GaAlSeS (P-3m1)

The starting structure is that of Ga2SeS (P-3m1), with 1/2 of the Ga replaced by Al in one ordered arrangement.

How was it computed?
We optimised the atoms and lattice with plane-wave HSE06+D3 in VASP, keeping the symmetry. For comparison we relaxed it with r2SCAN+D3(BJ) (our DFT code) and the machine-learned potential MACE-MPA-0+D3(BJ).

Computing times, on virtual CPUs of a shared AMD EPYC server
Method | k-points | One run
HSE06+D3 (VASP) | 6×6×2 | not given
r2SCAN+D3(BJ) (our DFT code) | 8×8×2 | 28 s on 1 CPU
r2SCAN (GPAW) | 8×8×2 | not given
HISS (our DFT code) | 4×4×1 | 38 s on 1 CPU
MACE-MPA-0+D3(BJ) | n/a | under 1 s on 1 CPU
One run is the wall time to compute the 8-atom cell from scratch, at fixed geometry with those k-points, plus any analysis of its bands, orbitals and charges, which differs between methods. Semilocal runs correct the energies, forces and stresses of HSE06+D3 (VASP) for a coarse k-mesh, and a single run's time leaves them out.

The formation energy's elemental references include the S8 molecule. HSE06+D3 (VASP): In tests on layered crystals, this functional mostly had a layer's own lattice within 1%, but put the layers 2 to 3% too far apart.

Where are the atoms?
The crystal is trigonal (P-3m1). Its primitive cell in extended XYZ format, in Å:
8
Lattice="1.8268 -3.1641 0 1.8268 3.1641 0 0 0 16.1917" pbc="T T T"
Al 1.827 -1.055 5.183
Al 1.827 1.055 11.008
S 1.827 -1.055 14.548
S 1.827 1.055 1.644
Ga 1.827 1.055 13.51
Ga 1.827 -1.055 2.681
Se 1.827 1.055 6.359
Se 1.827 -1.055 9.833

What does the calculation predict?
Band gap (eV): HSE06+D3 gives 2.07, r2SCAN+D3(BJ) gives 1.54
Formation energy (eV/atom): r2SCAN+D3(BJ) gives −0.822, MACE-MPA-0+D3(BJ) gives −0.700
Volume per atom (Å³): HSE06+D3 gives 23.40, r2SCAN+D3(BJ) gives 23.16, MACE-MPA-0+D3(BJ) gives 22.97
Bulk modulus (GPa): MACE-MPA-0+D3(BJ) gives 37
Harmonic-mean electron mass (m_e): r2SCAN+D3(BJ) gives 0.528
Harmonic-mean hole mass (m_e): r2SCAN+D3(BJ) gives 0.50

In HSE06+D3 the gap is indirect; the valence edge is mainly S p and Se p. SCAN+rVV10 in the program VASP has no result, as its relaxation didn't settle in 14 steps.

What is known of its stability?
At 0 K, rVV10 in our DFT code finds no imaginary vibration at the zone centre.